Relaxed structures: TiB3N4

In TiB3N4, every B atom was replaced by Y or In. Each began in the structure of TiB3N4, and the atoms and the lattice relaxed within its symmetry.

TiB3N4 (Pm), relaxed in r2SCAN-L (VASP):
{"group": "Pm", "cell": {"a": 4.403, "b": 2.59, "c": 5.478, "beta": 90.94}, "sites": [["B", "1a", 0.5544, 0, 0.3366], ["B", "1a", 0.8912, 0, 0.7076], ["B", "1b", 0.0422, 0.5, 0.2275], ["N", "1a", 0.2167, 0, 0.2247], ["N", "1a", 0.5747, 0, 0.6165], ["N", "1b", 0.026, 0.5, 0.7679], ["N", "1b", 0.7108, 0.5, 0.2341], ["Ti", "1b", 0.464, 0.5, 0.8851]]}

TiY3N4 (Pm), relaxed in PBEsol (our DFT code) (doubtful: the result may have an error that comes from the set-up or the analysis):
{"group": "Pm", "cell": {"a": 4.836, "b": 3.871, "c": 6.562, "beta": 90.0}, "sites": [["N", "1a", 0.0589, 0, 0.333], ["N", "1a", 0.5558, 0, 0.7084], ["N", "1b", 0.1235, 0.5, 0.8272], ["N", "1b", 0.5572, 0.5, 0.1324], ["Ti", "1b", 0.5208, 0.5, 0.8341], ["Y", "1a", 0.0509, 0, 0.6749], ["Y", "1a", 0.5568, 0, 0.3287], ["Y", "1b", 0.056, 0.5, 0.1613]]}

TiY3N4 (Pm), relaxed in HSE06 (our DFT code) (doubtful: the result may have an error that comes from the set-up or the analysis):
{"group": "Pm", "cell": {"a": 4.894, "b": 3.875, "c": 6.579, "beta": 90.03}, "sites": [["N", "1a", 0.0705, 0, 0.3319], ["N", "1a", 0.5533, 0, 0.7153], ["N", "1b", 0.1289, 0.5, 0.8268], ["N", "1b", 0.5602, 0.5, 0.1293], ["Ti", "1b", 0.5141, 0.5, 0.8322], ["Y", "1a", 0.0451, 0, 0.6737], ["Y", "1a", 0.5547, 0, 0.3295], ["Y", "1b", 0.0532, 0.5, 0.1613]]}

TiY3N4 (Pm), relaxed in LDA (CP2K) (doubtful: the result may have an error that comes from the set-up or the analysis):
{"group": "Pm", "cell": {"a": 4.786, "b": 3.844, "c": 6.499, "beta": 90.01}, "sites": [["N", "1a", 0.0583, 0, 0.6669], ["N", "1a", 0.5559, 0, 0.2922], ["N", "1b", 0.1219, 0.5, 0.1729], ["N", "1b", 0.5571, 0.5, 0.8672], ["Ti", "1b", 0.5226, 0.5, 0.1661], ["Y", "1a", 0.0512, 0, 0.3246], ["Y", "1a", 0.5569, 0, 0.6716], ["Y", "1b", 0.0561, 0.5, 0.8385]]}

TiIn3N4 (Pm), relaxed in PBEsol (our DFT code):
{"group": "Pm", "cell": {"a": 5.629, "b": 3.463, "c": 6.09, "beta": 90.3}, "sites": [["In", "1a", 0.0023, 0, 0.6695], ["In", "1a", 0.496, 0, 0.3338], ["In", "1b", 0.9958, 0.5, 0.1603], ["N", "1a", 0.111, 0, 0.3355], ["N", "1a", 0.6075, 0, 0.6972], ["N", "1b", 0.1599, 0.5, 0.8333], ["N", "1b", 0.6059, 0.5, 0.1355], ["Ti", "1b", 0.5015, 0.5, 0.8349]]}

TiIn3N4 (Pm), relaxed in LDA (VASP):
{"group": "Pm", "cell": {"a": 5.588, "b": 3.438, "c": 6.028, "beta": 90.21}, "sites": [["In", "1a", 0.0016, 0, 0.6699], ["In", "1a", 0.496, 0, 0.334], ["In", "1b", 0.9961, 0.5, 0.1603], ["N", "1a", 0.1114, 0, 0.3354], ["N", "1a", 0.6073, 0, 0.6954], ["N", "1b", 0.1586, 0.5, 0.8327], ["N", "1b", 0.6071, 0.5, 0.138], ["Ti", "1b", 0.5019, 0.5, 0.8343]]}

TiIn3N4 (Pm), relaxed in r2SCAN-L (VASP):
{"group": "Pm", "cell": {"a": 5.666, "b": 3.482, "c": 6.151, "beta": 90.36}, "sites": [["In", "1a", 0.0022, 0, 0.6686], ["In", "1a", 0.4973, 0, 0.3338], ["In", "1b", 0.9965, 0.5, 0.1603], ["N", "1a", 0.1119, 0, 0.3358], ["N", "1a", 0.6074, 0, 0.6986], ["N", "1b", 0.159, 0.5, 0.8338], ["N", "1b", 0.606, 0.5, 0.1333], ["Ti", "1b", 0.4998, 0.5, 0.8359]]}

TiIn3N4 (Pm), relaxed in HSE06 (our DFT code):
{"group": "Pm", "cell": {"a": 5.616, "b": 3.462, "c": 6.135, "beta": 90.41}, "sites": [["In", "1a", 0.0044, 0, 0.6679], ["In", "1a", 0.4966, 0, 0.333], ["In", "1b", 0.9955, 0.5, 0.1608], ["N", "1a", 0.1102, 0, 0.3357], ["N", "1a", 0.6094, 0, 0.7001], ["N", "1b", 0.1592, 0.5, 0.8345], ["N", "1b", 0.6042, 0.5, 0.1317], ["Ti", "1b", 0.5004, 0.5, 0.8364]]}
